Tetragonal TaAu6Ni from first principles

TaAu6Ni was built from VAu6Cu (P4/mmm) by replacing Cu by Ni, then replacing V by Ta.

How was it computed?
Structure relaxed by r2SCAN in the program VASP. Relaxed separately: the machine-learned potential PET-OMat-S and vdW-DF2 (VASP).

Computing times, on virtual CPUs of a shared Intel Xeon server
Method | k-points | One run
r2SCAN (VASP) | 5×5×5 | not given
vdW-DF2 (VASP) | 5×5×5 | not given
PET-OMat-S | n/a | under 1 s on 1 CPU
PBEsol+DMFT (w2dynamics) | 8×8×4 | 13 min on 8 CPUs
One run is the wall time to compute the 16-atom cell from scratch, at fixed geometry with those k-points, plus any analysis of its bands, orbitals and charges, which differs between methods. DMFT's k-points and times are for primitive cells, which can have fewer atoms, and one run covers its bands and all the iterations of its loop.

The properties listed below are for a state with no moment on Ni. vdW-DF2 is the second nonlocal van der Waals functional, made for molecules. The density of states is a broadened average over interpolated bands, and can be 20% or more from the value at the Fermi level itself.

Where are the atoms?
data_TaAu6Ni
_symmetry_space_group_name_H-M 'P4/mmm'
_symmetry_Int_Tables_number 123
_cell_length_a 4.096
_cell_length_b 4.096
_cell_length_c 7.982
_cell_angle_alpha 90
_cell_angle_beta 90
_cell_angle_gamma 90
loop_
_atom_site_label
_atom_site_fract_x
_atom_site_fract_y
_atom_site_fract_z
Ta1 0 0 0
Ni1 0 0 0.5
Au1 0.5 0.5 0
Au2 0.5 0.5 0.5
Au3 0 0.5 0.2553

What does the calculation predict?
Formation energy (eV/atom): r2SCAN gives 0.173, PET-OMat-S gives 0.133, vdW-DF2 gives 0.175
Volume per atom (Å³): r2SCAN gives 16.74, PET-OMat-S gives 17.09, vdW-DF2 gives 19.18
Bulk modulus (GPa): PET-OMat-S gives 148
Density of states within 0.4 eV of E_F (states/eV per atom): r2SCAN gives 1.02, vdW-DF2 gives 1.30

It has no band gap in r2SCAN, and the states at the Fermi level are mainly Au d and Ta d. Dynamical mean-field theory (PBEsol+DMFT in w2dynamics; U = 8.5 eV and J = 0.93 eV on Ni d) describes the paramagnet at 600 K. Such results depend on U and J. The paramagnet is a Fermi liquid. It has a mass enhancement of 1.3 and no large unscreened d moment.

What is known of its stability?
At 0 K, PET-OMat-S finds no imaginary vibration in a supercell of 64 atoms. In r2SCAN it is unstable against its elements.